Relaxed structures: SNF

Hydrostatic pressure was applied to SNF. The atoms and the lattice relaxed at each pressure.

SNF (P-421c), relaxed in r2SCAN+D3(BJ) (our DFT code):
{"group": "P-42_1c", "cell": {"a": 9.09, "c": 4.183}, "sites": [["F", "8e", 0.0201, 0.3302, 0.3033], ["N", "8e", 0.1171, 0.1291, 0.6688], ["S", "8e", 0.0255, 0.7875, 0.5819]]}

SNF (P-421c), relaxed in rVV10 (our DFT code):
{"group": "P-42_1c", "cell": {"a": 9.17, "c": 4.163}, "sites": [["F", "8e", 0.0175, 0.3335, 0.291], ["N", "8e", 0.1176, 0.1313, 0.672], ["S", "8e", 0.0255, 0.7858, 0.5854]]}

SNF (P-421c), relaxed in vdW-DF3-opt1 (Quantum ESPRESSO):
{"group": "P-42_1c", "cell": {"a": 9.105, "c": 4.116}, "sites": [["F", "8e", 0.0179, 0.3332, 0.2965], ["N", "8e", 0.1169, 0.1301, 0.6745], ["S", "8e", 0.0272, 0.7867, 0.5867]]}

SNF (P-421c), relaxed in r2SCAN+rVV10 (our DFT code):
{"group": "P-42_1c", "cell": {"a": 9.042, "c": 4.148}, "sites": [["F", "8e", 0.0201, 0.3317, 0.3016], ["N", "8e", 0.1173, 0.1297, 0.6714], ["S", "8e", 0.0262, 0.7866, 0.5828]]}

SNF (P-421c), relaxed in HSE06+D3(BJ) (our DFT code):
{"group": "P-42_1c", "cell": {"a": 9.187, "c": 4.211}, "sites": [["F", "8e", 0.0177, 0.3261, 0.3145], ["N", "8e", 0.1154, 0.1269, 0.6648], ["S", "8e", 0.0261, 0.7912, 0.5826]]}

SNF (P-421c), relaxed in vdW-DF (SIESTA):
{"group": "P-42_1c", "cell": {"a": 9.225, "c": 4.217}, "sites": [["F", "8e", 0.0157, 0.3383, 0.2889], ["N", "8e", 0.1177, 0.1314, 0.6821], ["S", "8e", 0.0259, 0.7855, 0.5899]]}

SNF (P-421c), at 1 GPa, relaxed in r2SCAN+D3(BJ) (our DFT code):
{"group": "P-42_1c", "cell": {"a": 8.959, "c": 4.078}, "sites": [["F", "8e", 0.0198, 0.3338, 0.2975], ["N", "8e", 0.1176, 0.131, 0.6744], ["S", "8e", 0.0273, 0.7851, 0.5835]]}

SNF (P-421c), at 1 GPa, relaxed in rVV10 (our DFT code):
{"group": "P-42_1c", "cell": {"a": 9.047, "c": 4.074}, "sites": [["F", "8e", 0.0174, 0.3369, 0.287], ["N", "8e", 0.1181, 0.1328, 0.6771], ["S", "8e", 0.0272, 0.7838, 0.5875]]}

SNF (P-421c), at 1 GPa, relaxed in r2SCAN+rVV10 (our DFT code):
{"group": "P-42_1c", "cell": {"a": 8.925, "c": 4.055}, "sites": [["F", "8e", 0.0197, 0.335, 0.2967], ["N", "8e", 0.1177, 0.1314, 0.6765], ["S", "8e", 0.0279, 0.7845, 0.5844]]}

SNF (P-421c), at 1 GPa, relaxed in HSE06+D3(BJ) (our DFT code):
{"group": "P-42_1c", "cell": {"a": 9.019, "c": 4.095}, "sites": [["F", "8e", 0.0176, 0.3311, 0.3092], ["N", "8e", 0.1166, 0.1291, 0.6707], ["S", "8e", 0.0277, 0.7881, 0.5848]]}

SNF (P-421c), at 2 GPa, relaxed in r2SCAN+D3(BJ) (our DFT code):
{"group": "P-42_1c", "cell": {"a": 8.867, "c": 4.007}, "sites": [["F", "8e", 0.0196, 0.3363, 0.2938], ["N", "8e", 0.1179, 0.1322, 0.6786], ["S", "8e", 0.0287, 0.7835, 0.5848]]}

SNF (P-421c), at 2 GPa, relaxed in rVV10 (our DFT code):
{"group": "P-42_1c", "cell": {"a": 8.964, "c": 4.007}, "sites": [["F", "8e", 0.0175, 0.339, 0.2843], ["N", "8e", 0.1184, 0.1337, 0.6811], ["S", "8e", 0.0283, 0.7826, 0.5892]]}

SNF (P-421c), at 2 GPa, relaxed in r2SCAN+rVV10 (our DFT code):
{"group": "P-42_1c", "cell": {"a": 8.84, "c": 3.988}, "sites": [["F", "8e", 0.0196, 0.3372, 0.293], ["N", "8e", 0.1179, 0.1326, 0.6805], ["S", "8e", 0.0292, 0.783, 0.5855]]}

SNF (P-421c), at 2 GPa, relaxed in HSE06+D3(BJ) (our DFT code):
{"group": "P-42_1c", "cell": {"a": 8.911, "c": 4.016}, "sites": [["F", "8e", 0.0179, 0.3339, 0.3044], ["N", "8e", 0.117, 0.1305, 0.6754], ["S", "8e", 0.0289, 0.7861, 0.5858]]}

SNF (P-421c), at 4 GPa, relaxed in r2SCAN+D3(BJ) (our DFT code):
{"group": "P-42_1c", "cell": {"a": 8.736, "c": 3.906}, "sites": [["F", "8e", 0.0196, 0.3393, 0.2883], ["N", "8e", 0.1179, 0.1339, 0.6853], ["S", "8e", 0.0309, 0.7815, 0.5863]]}

SNF (P-421c), at 4 GPa, relaxed in rVV10 (our DFT code):
{"group": "P-42_1c", "cell": {"a": 8.835, "c": 3.915}, "sites": [["F", "8e", 0.0178, 0.3418, 0.2796], ["N", "8e", 0.1186, 0.1351, 0.6872], ["S", "8e", 0.0304, 0.7808, 0.5911]]}

SNF (P-421c), at 4 GPa, relaxed in vdW-DF3-opt1 (Quantum ESPRESSO):
{"group": "P-42_1c", "cell": {"a": 8.758, "c": 3.86}, "sites": [["F", "8e", 0.0182, 0.3418, 0.2827], ["N", "8e", 0.1179, 0.1345, 0.6907], ["S", "8e", 0.0324, 0.7811, 0.5921]]}

SNF (P-421c), at 4 GPa, relaxed in r2SCAN+rVV10 (our DFT code):
{"group": "P-42_1c", "cell": {"a": 8.716, "c": 3.892}, "sites": [["F", "8e", 0.0197, 0.34, 0.2875], ["N", "8e", 0.1179, 0.1342, 0.687], ["S", "8e", 0.0314, 0.7812, 0.5869]]}

SNF (P-421c), at 4 GPa, relaxed in HSE06+D3(BJ) (our DFT code):
{"group": "P-42_1c", "cell": {"a": 8.763, "c": 3.906}, "sites": [["F", "8e", 0.0182, 0.3373, 0.2974], ["N", "8e", 0.1173, 0.1325, 0.6825], ["S", "8e", 0.031, 0.7835, 0.5871]]}

SNF (P-421c), at 4 GPa, relaxed in vdW-DF (SIESTA):
{"group": "P-42_1c", "cell": {"a": 8.944, "c": 3.988}, "sites": [["F", "8e", 0.0166, 0.3429, 0.2749], ["N", "8e", 0.1179, 0.1347, 0.6947], ["S", "8e", 0.0307, 0.7818, 0.5935]]}
